Relaxed structures: SnGe3Si2N8

In SnGe3Si2N8, one Ge atom in 6 (site 1 of 3) was replaced by B, In or Sb. All runs used one cell of 28 atoms, in which the atoms and the lattice relaxed.

SnGe3Si2N8 (Pm), relaxed in PBEsol:
{"group": "Pm", "cell": {"a": 7.909, "b": 3.075, "c": 8.065, "beta": 119.12}, "sites": [["Ge", "1a", 0.1624, 0, 0.7514], ["Ge", "1a", 0.2408, 0, 0.4249], ["Ge", "1b", 0.7616, 0.5, 0.5899], ["N", "1a", 0.2602, 0, 0.0043], ["N", "1a", 0.3533, 0, 0.6871], ["N", "1a", 0.7064, 0, 0.6853], ["N", "1a", 0.9682, 0, 0.2877], ["N", "1b", 0.0215, 0.5, 0.6627], ["N", "1b", 0.3278, 0.5, 0.371], ["N", "1b", 0.6737, 0.5, 0.9756], ["N", "1b", 0.6857, 0.5, 0.3322], ["Si", "1a", 0.6029, 0, 0.836], ["Si", "1b", 0.8359, 0.5, 0.2293], ["Sn", "1b", 0.3996, 0.5, 0.1626]]}

B substituting for Ge (site 1 of 3) in SnGe3Si2N8 (Pm), 1 in 6, spin-polarized, relaxed in PBEsol:
28
Lattice="0 -6.0647 0 7.9827 0 0.0778 -3.923 3.0323 6.7731" pbc="T T T"
N 5.571 -3.032 0.307
N 5.513 0 0.273
Si 5.482 -4.549 1.189
Si 5.482 -1.516 1.189
Ge 2.319 -4.524 1.543
Ge 2.319 -1.541 1.543
N 1.341 -3.032 1.999
N 1.338 0 1.989
N -1.109 -4.552 2.237
N 4.066 -4.552 2.195
N -1.109 -1.512 2.237
N 4.066 -1.513 2.195
Si -0.257 -3.032 2.677
Si -0.273 0 2.76
Sn 4.378 -1.477 4.182
Sn 4.378 1.477 4.182
N -0.01 -3.032 4.389
N -0.164 0 4.525
N 2.406 -1.48 4.635
N 2.406 1.48 4.635
N -2.669 0 5.009
Ge 1.66 -3.032 5.178
N 5.02 -3.032 5.177
Ge 1.536 0 5.225
B -1.286 0 5.62
Ge -1.268 -3.032 5.698
N -1.142 -1.356 6.525
N -1.142 1.356 6.525

Sb substituting for Ge (site 1 of 3) in SnGe3Si2N8 (Pm), 1 in 6, relaxed in PBEsol:
28
Lattice="0 -6.1715 0 8.1963 0 0.1283 -3.9844 3.0857 6.7484" pbc="T T T"
N 5.676 -3.086 0.281
N 5.705 0 0.272
Si 5.674 -4.631 1.191
Si 5.674 -1.541 1.191
Ge 2.483 -4.633 1.747
Ge 2.483 -1.538 1.747
N 1.454 -3.086 1.977
N 1.456 0 1.963
N -1.038 -4.629 2.098
N -1.038 -1.543 2.098
N 4.282 -4.631 2.265
N 4.282 -1.541 2.265
Si -0.207 -3.086 2.611
Si -0.193 0 2.574
Sn 4.449 -1.506 4.274
N 0.057 0 4.298
Sn 4.449 1.506 4.274
N -0.041 -3.086 4.352
N 2.429 -1.564 4.504
N 2.429 1.564 4.504
N -2.977 -3.086 5.06
Ge 1.639 -3.086 5.138
Ge 1.707 0 5.156
Sb -1.458 0 5.587
Ge -1.286 -3.086 5.683
N 4.696 0 5.652
N -1.009 -1.581 6.69
N -1.009 1.581 6.69
